Cs4CrSiF12 (R-3m)

The starting structure is that of Cs2CrF6 (Fm-3m), with half of the Cr replaced by Si in one ordered arrangement.

Method
r2SCAN: meta-GGA DFT (our DFT code), gave the structure
HSE06: hybrid DFT (VASP), at the r2SCAN geometry
PBEsol: plane-wave DFT (our DFT code), relaxed for itself

Computing times, on virtual CPUs of a shared Intel Xeon server
Method | k-points | One run
r2SCAN (our DFT code) | 4×4×4 | 47 s on 8 CPUs
r2SCAN (VASP) | 4×4×4 | not given
PBEsol (our DFT code) | 4×4×4 | 87 s on 2 CPUs
r2SCAN+rVV10 (our DFT code) | 4×4×4 | 2 min on 2 CPUs
HSE06 (VASP) | 2×2×2 | not given
One run is the wall time to compute the 18-atom cell from scratch, at fixed geometry with those k-points, plus any analysis of its bands, orbitals and charges, which differs between methods.

The spins were started parallel, and another order may lie lower.

Structure
The crystal is trigonal (R-3m). Its primitive cell in extended XYZ format, in Å:
18
Lattice="3.156 5.4663 0 -3.156 5.4663 0 0 -3.6442 10.2865" pbc="T T T"
F -1.291 2.899 4.083
F 0 9.545 0.981
F 0 5.135 4.083
F -1.954 6.16 0.981
F 1.954 6.16 0.981
F 1.291 2.899 4.083
F 1.954 1.128 9.306
F 0 2.154 6.204
F 0 -2.256 9.306
F 1.291 4.39 6.204
F -1.291 4.39 6.204
F -1.954 1.128 9.306
Si 0 0 0
Cr 0 3.644 5.143
Cs 0 0 3.842
Cs 0 3.644 1.263
Cs 0 3.644 9.023
Cs 0 7.288 6.445

Properties
Method | Band gap (eV) | Formation energy (eV/atom) | Spin moment per atom (μB) | Volume per atom (Å³)
r2SCAN | 0.87 | −3.238 | 0.11 | 19.72
HSE06 | 3.28 | n/a | 0.11 | n/a
PBEsol | 0.00 | −2.995 | 0.11 | 19.44

In r2SCAN the valence edge is mainly Cr d and F p; the conduction edge is mainly Cr d and F p. In VASP, r2SCAN gives a band gap of 0.00 eV. The hybrid r2SCANh in our DFT code has no result, as its electronic state failed the program's own checks. The hybrid r2SCANh in the program VASP has no result, as it ends with partly filled bands, in which exact exchange at long range can trap a run.